Relaxed structures: TiN

In TiN, every Ti atom was replaced by Sc, V or Zr. Each began in the structure of TiN, and the atoms and the lattice relaxed within its symmetry.

ZrN (Fm-3m), held on the lattice of TiN, relaxed in LAK (VASP):
{"group": "Fm-3m", "cell": {"a": 4.277}, "sites": [["N", "4b", 0, 0, 0.5], ["Zr", "4a", 0, 0, 0]]}
